Trigonal Sn4Cd3HgSe8 from first principles

This crystal was built from SnHgSe2 (R3m; itself made from InSe by substitution) by replacing 75% of the Hg by Cd in an ordered pattern.

VASP relaxed the cell in HSE06+D3, with PBE PAW potentials (Se, Cd, Sn_d, Hg), a 450 eV cutoff, Gaussian smearing of 0.02 eV, 25% exact exchange screened at 0.2 1/Å, and energies, forces and stresses corrected to twice the k-points along each axis by r2SCAN's change. A copy was also relaxed with r2SCAN+D3(BJ) (VASP).

Computing times, on virtual CPUs of a shared Intel Xeon server
Method | k-points | One run
HSE06+D3 (VASP) | 2×2×2 | 5.9 min on 16 CPUs
r2SCAN+D3(BJ) (VASP) | 4×4×4 | 3.3 min on 8 CPUs
SCAN0 (VASP) | 2×2×2 | 4.5 min on 16 CPUs
One run is the wall time to compute the 16-atom cell from scratch, at fixed geometry with those k-points, plus any analysis of its bands, orbitals and charges, which differs between methods. Semilocal runs correct the energies, forces and stresses of HSE06+D3 (VASP) for a coarse k-mesh, and a single run's time leaves them out.

Spin-orbit coupling is left out of the properties listed below, though the crystal holds Hg. HSE06+D3 (VASP): In tests on layered crystals, this functional mostly had a layer's own lattice within 1%, but put the layers 2 to 3% too far apart. The HSE06+D3 k-mesh is coarse, which can put its gap about 0.05 eV off.

The crystal is trigonal (R3m). Its primitive cell in fractional coordinates:
a, b, c = 8.371, 8.371, 9.441 Å; α, β, γ = 116.31°, 63.69°, 120°
Se 0.1249 0.3787 0.1325
Se 0.124 0.876 0.1281
Se 0.6213 0.3787 0.1325
Se 0.6213 0.8751 0.1325
Se 0.8331 0.1669 0.5021
Se 0.8331 0.6683 0.5021
Se 0.3317 0.1669 0.5021
Se 0.3323 0.6677 0.5032
Sn 0.6122 0.3878 0.6635
Sn 0.6114 0.8888 0.6662
Sn 0.1112 0.3886 0.6662
Sn 0.1112 0.8888 0.6662
Hg 0.4948 0.5052 0.0157
Cd 0.4911 0.0113 0.0316
Cd 0.9887 0.5089 0.0316
Cd 0.9887 0.0113 0.0316

Property | Method and value
Band gap (eV) | HSE06+D3 gives 0.90, r2SCAN+D3(BJ) gives 0.56
Formation energy (eV/atom) | r2SCAN+D3(BJ) gives −0.345
Volume per atom (Å³) | HSE06+D3 gives 30.76, r2SCAN+D3(BJ) gives 30.08
Harmonic-mean electron mass (m_e) | r2SCAN+D3(BJ) gives 0.656

In HSE06+D3 the gap is indirect; the conduction edge is mainly Se p and Sn p. SCAN0 typically makes a semiconductor's gap 0.7 eV too wide. The hybrid SCAN0 in the program VASP disagrees on the band gap, giving 1.64 eV. BEEF-vdW in the program VASP disagrees on the volume per atom, giving 34.42 Å³. The machine-learned potential PET-MAD-S 1.6+D3(BJ) has no result, as it relaxes the crystal to another structure.